Relaxed structures: Nb2GaN

The amount of Zn in Nb2GaN was varied, by putting it in place of one Ga atom in cells of 32 and 16 atoms. In each cell the atoms and the lattice relaxed.

Nb2GaN (P63/mmc), relaxed in optB86b-vdW (VASP):
{"group": "P6_3/mmc", "cell": {"a": 3.138, "c": 13.257}, "sites": [["Ga", "2c", "1/3", "2/3", 0.25], ["N", "2a", 0, 0, 0], ["Nb", "4f", "1/3", "2/3", 0.5885]]}

Nb2GaN (P63/mmc), relaxed in TM (VASP) (doubtful: it relaxed to a cell whose proportions differ from the given one's by over 8%):
{"group": "P6_3/mmc", "cell": {"a": 2.978, "c": 14.276}, "sites": [["Ga", "2c", "1/3", "2/3", 0.25], ["N", "2a", 0, 0, 0], ["Nb", "4f", "1/3", "2/3", 0.5952]]}

Nb2GaN (P63/mmc), relaxed in HSE06 (our DFT code):
{"group": "P6_3/mmc", "cell": {"a": 3.135, "c": 13.222}, "sites": [["Ga", "2c", "1/3", "2/3", 0.25], ["N", "2a", 0, 0, 0], ["Nb", "4f", "1/3", "2/3", 0.5869]]}

Zn substituting for Ga in Nb2GaN (P63/mmc), 12.5% Zn, relaxed in PBEsol (our DFT code):
{"group": "P-6m2", "cell": {"a": 6.232, "c": 13.25}, "sites": [["Ga", "1f", "2/3", "1/3", 0.5], ["Ga", "3j", 0.0043, 0.5022, 0], ["Ga", "3k", 0.1671, 0.3342, 0.5], ["N", "2h", "1/3", "2/3", 0.2505], ["N", "6n", 0.3335, 0.1668, 0.2499], ["Nb", "2g", 0, 0, 0.3387], ["Nb", "2i", "2/3", "1/3", 0.1609], ["Nb", "6n", 0.0001, 0.5, 0.3383], ["Nb", "6n", 0.1671, 0.3342, 0.1624], ["Zn", "1a", 0, 0, 0]]}

Zn substituting for Ga in Nb2GaN (P63/mmc), 12.5% Zn, relaxed in r2SCAN (our DFT code) (doubtful: it relaxed to a cell whose proportions differ from the given one's by over 8%):
{"group": "P-6m2", "cell": {"a": 5.964, "c": 14.36}, "sites": [["Ga", "1f", "2/3", "1/3", 0.5], ["Ga", "3j", 0.0015, 0.5008, 0], ["Ga", "3k", 0.1668, 0.3335, 0.5], ["N", "2h", "1/3", "2/3", 0.2505], ["N", "6n", 0.3336, 0.1668, 0.2503], ["Nb", "2g", 0, 0, 0.3456], ["Nb", "2i", "2/3", "1/3", 0.1548], ["Nb", "6n", 0, 0.5, 0.3455], ["Nb", "6n", 0.1667, 0.3333, 0.1554], ["Zn", "1a", 0, 0, 0]]}

Zn substituting for Ga in Nb2GaN (P63/mmc), 12.5% Zn, relaxed in HSE06 (our DFT code):
{"group": "P-6m2", "cell": {"a": 6.261, "c": 13.264}, "sites": [["Ga", "1f", "2/3", "1/3", 0.5], ["Ga", "3j", 0.0052, 0.5026, 0], ["Ga", "3k", 0.1669, 0.3337, 0.5], ["N", "2h", "1/3", "2/3", 0.2508], ["N", "6n", 0.3339, 0.1669, 0.25], ["Nb", "2g", 0, 0, 0.3372], ["Nb", "2i", "2/3", "1/3", 0.1621], ["Nb", "6n", 0, 0.5, 0.3371], ["Nb", "6n", 0.1672, 0.3344, 0.164], ["Zn", "1a", 0, 0, 0]]}

Zn substituting for Ga in Nb2GaN (P63/mmc), 25% Zn, relaxed in PBEsol (our DFT code):
16
Lattice="3.1111 0 0 -1.5556 2.6943 0 0 0 26.5566" pbc="T T T"
N 0 0 -0.002
Nb 1.556 0.898 1.146
Zn 0 1.796 3.32
Nb 1.556 0.898 5.493
N 0 0 6.641
Nb 0 1.796 7.83
Ga 1.556 0.898 9.97
Nb 0 1.796 12.112
N 0 0 13.286
Nb 1.556 0.898 14.46
Ga 0 1.796 16.598
Nb 1.556 0.898 18.735
N 0 0 19.91
Nb 0 1.796 21.084
Ga 1.556 0.898 23.226
Nb 0 1.796 25.366

Zn substituting for Ga in Nb2GaN (P63/mmc), 25% Zn, relaxed in optB86b-vdW (VASP):
16
Lattice="3.1213 0 0 -1.5607 2.7032 0 0 0 26.744" pbc="T T T"
Nb 1.561 0.901 1.157
Zn 0 1.802 3.343
Nb 1.561 0.901 5.529
N 0 0 6.693
Nb 0 1.802 7.898
Ga 1.561 0.901 10.043
Nb 0 1.802 12.189
N 0 0 13.381
Nb 1.561 0.901 14.573
Ga 0 1.802 16.715
Nb 1.561 0.901 18.857
N 0 0 20.049
Nb 0 1.802 21.241
Ga 1.561 0.901 23.387
Nb 0 1.802 25.532
N 0 0 26.737

Zn substituting for Ga in Nb2GaN (P63/mmc), 25% Zn, relaxed in r2SCAN (our DFT code) (doubtful: it relaxed to a cell whose proportions differ from the given one's by over 8%):
16
Lattice="2.9922 0 0 -1.4961 2.5913 0 0 0 28.6148" pbc="T T T"
Nb 1.496 0.864 1.322
Zn 0 1.728 3.577
Nb 1.496 0.864 5.832
N 0 0 7.164
Nb 0 1.728 8.513
Ga 1.496 0.864 10.725
Nb 0 1.728 12.945
N 0 0 14.308
Nb 1.496 0.864 15.671
Ga 0 1.728 17.884
Nb 1.496 0.864 20.098
N 0 0 21.46
Nb 0 1.728 22.824
Ga 1.496 0.864 25.044
Nb 0 1.728 27.256
N 0 0 28.605

Zn substituting for Ga in Nb2GaN (P63/mmc), 25% Zn, relaxed in HSE06 (our DFT code):
16
Lattice="3.0911 0 0 -1.5456 2.677 0 0 0 27.0437" pbc="T T T"
Nb 1.546 0.892 1.146
Zn 0 1.785 3.38
Nb 1.546 0.892 5.615
N 0 0 6.777
Nb 0 1.785 7.981
Ga 1.546 0.892 10.154
Nb 0 1.785 12.323
N 0 0 13.528
Nb 1.546 0.892 14.735
Ga 0 1.785 16.902
Nb 1.546 0.892 19.07
N 0 0 20.276
Nb 0 1.785 21.482
Ga 1.546 0.892 23.651
Nb 0 1.785 25.824
N 0 0 27.027
